Relaxed structures: LuTaO4

The amount of Cd in LuTaO4 was varied, by putting it in place of one Ta atom in cells of 48 and 24 atoms. In each cell the atoms and the lattice relaxed.

Cd substituting for Ta in LuTaO4 (C2/c), 12.5% Cd, spin-polarized, relaxed in r2SCAN:
{"group": "C2", "cell": {"a": 15.626, "b": 10.843, "c": 7.643, "beta": 117.28}, "sites": [["Cd", "2b", 0, 0.9052, 0.5], ["Lu", "2a", 0, 0.9468, 0], ["Lu", "2b", 0, 0.4442, 0.5], ["Lu", "4c", 0.1248, 0.6817, 0.8763], ["Lu", "4c", 0.1277, 0.1851, 0.3738], ["Lu", "4c", 0.2449, 0.4428, 0.2455], ["O", "4c", 0.0019, 0.8336, 0.7632], ["O", "4c", 0.0063, 0.345, 0.2398], ["O", "4c", 0.0208, 0.1018, 0.8095], ["O", "4c", 0.0224, 0.6002, 0.3226], ["O", "4c", 0.101, 0.5253, 0.0561], ["O", "4c", 0.1157, 0.0327, 0.5629], ["O", "4c", 0.1162, 0.2792, 0.6312], ["O", "4c", 0.1281, 0.7802, 0.1428], ["O", "4c", 0.1283, 0.2815, 0.1101], ["O", "4c", 0.1398, 0.7788, 0.6245], ["O", "4c", 0.1477, 0.5214, 0.6996], ["O", "4c", 0.1477, 0.0252, 0.1898], ["O", "4c", 0.2242, 0.1, 0.922], ["O", "4c", 0.2244, 0.6028, 0.4344], ["O", "4c", 0.2394, 0.3475, 0.506], ["O", "4c", 0.2474, 0.8428, 0.0132], ["Ta", "2a", 0, 0.4152, 0], ["Ta", "4c", 0.1224, 0.7112, 0.376], ["Ta", "4c", 0.123, 0.2103, 0.8708], ["Ta", "4c", 0.2495, 0.9151, 0.2496]]}

Cd substituting for Ta in LuTaO4 (C2/c), 12.5% Cd, spin-polarized, relaxed in PBEsol:
{"group": "C2", "cell": {"a": 15.477, "b": 10.788, "c": 7.63, "beta": 117.22}, "sites": [["Cd", "2b", 0, 0.9123, 0.5], ["Lu", "2a", 0, 0.945, 0], ["Lu", "2b", 0, 0.4443, 0.5], ["Lu", "4c", 0.1228, 0.6813, 0.8738], ["Lu", "4c", 0.1261, 0.1823, 0.373], ["Lu", "4c", 0.2476, 0.4442, 0.2461], ["O", "4c", 0.0003, 0.8325, 0.7606], ["O", "4c", 0.0065, 0.3427, 0.242], ["O", "4c", 0.0216, 0.0997, 0.8129], ["O", "4c", 0.0239, 0.5985, 0.3233], ["O", "4c", 0.1012, 0.524, 0.0542], ["O", "4c", 0.1144, 0.0383, 0.5698], ["O", "4c", 0.1191, 0.2833, 0.6327], ["O", "4c", 0.1281, 0.2801, 0.1095], ["O", "4c", 0.1284, 0.7799, 0.1414], ["O", "4c", 0.1376, 0.7805, 0.6254], ["O", "4c", 0.1472, 0.0248, 0.1919], ["O", "4c", 0.1474, 0.5244, 0.6953], ["O", "4c", 0.2261, 0.6006, 0.4321], ["O", "4c", 0.2283, 0.1004, 0.9337], ["O", "4c", 0.2421, 0.3448, 0.5054], ["O", "4c", 0.2476, 0.844, 0.013], ["Ta", "2a", 0, 0.4121, 0], ["Ta", "4c", 0.1236, 0.7134, 0.3779], ["Ta", "4c", 0.1245, 0.2097, 0.8705], ["Ta", "4c", 0.25, 0.9138, 0.2515]]}

Cd substituting for Ta in LuTaO4 (C2/c), 25% Cd, spin-polarized, relaxed in r2SCAN:
24
Lattice="0.1134 -5.4322 3.8472 0.1134 5.4322 3.8472 -6.9665 0 0.063" pbc="T T T"
O -2.417 -0.374 0.837
Cd -4.326 1.028 1.001
O -6.234 -0.374 1.165
O -1.225 3.124 2.505
O -4.559 -2.306 2.588
Lu -2.484 -1.374 2.886
Ta -5.934 -1.091 2.938
O -4.239 0.241 3.003
O -0.883 0.352 3.017
Lu -6.054 4.059 2.964
O -0.347 -2.308 3.281
O -3.979 3.127 3.262
O -2.634 -3.002 4.424
O -6.299 2.289 4.488
Lu -0.729 -4.041 4.817
O -5.956 -0.349 4.763
Ta -0.729 1.098 4.817
Lu -4.212 1.458 4.848
O -2.469 -0.349 4.934
O -2.125 2.289 5.209
O -5.79 -3.002 5.273
O -0.575 0.352 6.616
O -4.186 0.241 6.694
Ta -2.491 -1.091 6.759

Cd substituting for Ta in LuTaO4 (C2/c), 25% Cd, spin-polarized, relaxed in PBEsol:
24
Lattice="0.1299 -5.3905 3.8431 0.1299 5.3905 3.8431 -6.9034 0 0.0311" pbc="T T T"
O -2.408 -0.359 0.842
Cd -4.282 1.065 0.98
O -6.156 -0.359 1.119
O -1.13 3.099 2.543
O -4.54 -2.316 2.551
Lu -2.491 -1.391 2.879
Ta -5.898 -1.075 2.902
Lu -5.943 4 2.925
O -4.198 0.216 2.978
O -0.844 0.344 3.001
O -0.401 -2.291 3.229
O -3.894 3.074 3.253
O -2.596 -2.964 4.439
O -6.207 2.288 4.464
O -5.9 -0.334 4.737
Lu -0.701 -3.979 4.808
Ta -0.701 1.082 4.808
Lu -4.152 1.423 4.823
O -2.404 -0.334 4.909
O -5.709 -2.964 5.207
O -2.097 2.288 5.182
O -0.557 0.344 6.615
Ta -2.406 -1.075 6.745
O -4.107 0.216 6.669
